Computed properties of ZrV2C (Cmcm)

This crystal was built from NbV2C (Cmcm) by replacing Nb by Zr.

Our DFT code relaxed the cell in r2SCAN, with our DFT code's soft PAW datasets, plane waves to 500 eV, Gaussian smearing of 0.1 eV. A copy was also relaxed with the hybrid HSE06 (our DFT code) and PBEsol (our DFT code).

Computing times, on virtual CPUs of a shared AMD EPYC server
Method | k-points | One run
r2SCAN (our DFT code) | 12×12×5 | 71 s on 1 CPU
PBEsol (our DFT code) | 12×12×5 | 46 s on 1 CPU
mBEEF (VASP) | 12×12×5 | not given
r2SCAN+SOC (our DFT code) | 12×12×5 | 97 s on 2 CPUs
HSE06 (our DFT code) | 10×10×4 | 54 s on 6 CPUs
HISS+SOC (our DFT code) | 10×10×4 | 3.8 min on 16 CPUs
One run is the wall time to compute the 8-atom cell from scratch, at fixed geometry with those k-points, plus any analysis of its bands, orbitals and charges, which differs between methods.

The formation energy's elemental references include diamond-cubic C. The resistivity is only the part that phonons cause in a perfect, ordered crystal, by the Boltzmann equation with harmonic phonons and no thermal expansion. In tests, half of 74 compounds measured 1.1 to 2 times r2SCAN's value, or 1.2 to 2.1 times PBEsol's, in part from their defects. A quarter measured more, carbides often several times as much, and a few about a third less than was computed. The mean over directions is the inverse of the mean conductivity, and is near a polycrystal's value. HSE06 tends to make a metal's bands too wide and its moments too large, so a GGA is often nearer to measurement.

The crystal is orthorhombic (Cmcm). Its primitive cell in POSCAR format:
ZrV2C
1.0
1.5857 -4.623 0
1.5857 4.623 0
0 0 6.9985
C V Zr
2 4 2
Direct
0.2392 0.7608 0.25
0.7608 0.2392 0.75
0.6624 0.3376 0.0604
0.3376 0.6624 0.9396
0.3376 0.6624 0.5604
0.6624 0.3376 0.4396
0.9562 0.0438 0.25
0.0438 0.9562 0.75

Property | r2SCAN | HSE06 | PBEsol
Formation energy (eV/atom) | −0.391 | −0.423 | −0.368
Volume per atom (Å³) | 12.83 | 12.69 | 12.50
Resistivity from phonons at 300 K (mean over directions), in μΩ cm | 43.5 | n/a | 34.0
Bulk modulus (GPa) | n/a | n/a | 207

It has no band gap in r2SCAN, and the states at the Fermi level are mainly V d. It has none in HSE06 or HISS+SOC either.

At 0 K, r2SCAN finds no imaginary vibration in a supercell of 256 atoms.